Relaxed structures: PtPd

In PtPd, every Pd atom was replaced by Rh or Au. Each began in the structure of PtPd, and the atoms and the lattice relaxed within its symmetry.

PtPd (R-3m), relaxed in BEEF-vdW (VASP):
{"group": "R-3m", "cell": {"a": 2.809, "c": 13.843}, "sites": [["Pd", "3a", 0, 0, 0], ["Pt", "3b", 0, 0, 0.5]]}

PtPd (R-3m), relaxed in BLYP (SIESTA):
{"group": "R-3m", "cell": {"a": 2.848, "c": 14.077}, "sites": [["Pd", "3a", 0, 0, 0], ["Pt", "3b", 0, 0, 0.5]]}

PtRh (R-3m), relaxed in PBEsol (VASP):
{"group": "R-3m", "cell": {"a": 2.728, "c": 13.276}, "sites": [["Pt", "3b", 0, 0, 0.5], ["Rh", "3a", 0, 0, 0]]}

PtRh (R-3m), relaxed in BEEF-vdW (VASP):
{"group": "R-3m", "cell": {"a": 2.781, "c": 13.537}, "sites": [["Pt", "3b", 0, 0, 0.5], ["Rh", "3a", 0, 0, 0]]}

PtRh (R-3m), relaxed in LDA (GPAW):
{"group": "R-3m", "cell": {"a": 2.711, "c": 13.205}, "sites": [["Pt", "3b", 0, 0, 0.5], ["Rh", "3a", 0, 0, 0]]}

PtRh (R-3m), relaxed in BLYP (SIESTA):
{"group": "R-3m", "cell": {"a": 2.821, "c": 13.761}, "sites": [["Pt", "3b", 0, 0, 0.5], ["Rh", "3a", 0, 0, 0]]}

PtAu (R-3m), relaxed in PBEsol (VASP):
{"group": "R-3m", "cell": {"a": 2.808, "c": 13.993}, "sites": [["Au", "3a", 0, 0, 0], ["Pt", "3b", 0, 0, 0.5]]}

PtAu (R-3m), relaxed in BEEF-vdW (VASP):
{"group": "R-3m", "cell": {"a": 2.875, "c": 14.356}, "sites": [["Au", "3a", 0, 0, 0], ["Pt", "3b", 0, 0, 0.5]]}

PtAu (R-3m), relaxed in LDA (GPAW):
{"group": "R-3m", "cell": {"a": 2.797, "c": 13.941}, "sites": [["Au", "3a", 0, 0, 0], ["Pt", "3b", 0, 0, 0.5]]}

PtAu (R-3m), relaxed in BLYP (SIESTA):
{"group": "R-3m", "cell": {"a": 2.916, "c": 14.537}, "sites": [["Au", "3a", 0, 0, 0], ["Pt", "3b", 0, 0, 0.5]]}

PtAu (R-3m), held on the lattice of PtPd, relaxed in PBEsol (VASP):
{"group": "R-3m", "cell": {"a": 2.749, "c": 13.501}, "sites": [["Au", "3a", 0, 0, 0], ["Pt", "3b", 0, 0, 0.5]]}

PtAu (R-3m), held on the lattice of PtPd, relaxed in BEEF-vdW (VASP):
{"group": "R-3m", "cell": {"a": 2.809, "c": 13.843}, "sites": [["Au", "3a", 0, 0, 0], ["Pt", "3b", 0, 0, 0.5]]}

PtAu (R-3m), held on the lattice of PtPd, relaxed in LDA (GPAW):
{"group": "R-3m", "cell": {"a": 2.728, "c": 13.397}, "sites": [["Au", "3a", 0, 0, 0], ["Pt", "3b", 0, 0, 0.5]]}

PtAu (R-3m), held on the lattice of PtPd, relaxed in r2SCAN (VASP):
{"group": "R-3m", "cell": {"a": 2.77, "c": 13.635}, "sites": [["Au", "3a", 0, 0, 0], ["Pt", "3b", 0, 0, 0.5]]}

PtAu (R-3m), held on the lattice of PtPd, relaxed in BLYP (SIESTA):
{"group": "R-3m", "cell": {"a": 2.848, "c": 14.076}, "sites": [["Au", "3a", 0, 0, 0], ["Pt", "3b", 0, 0, 0.5]]}
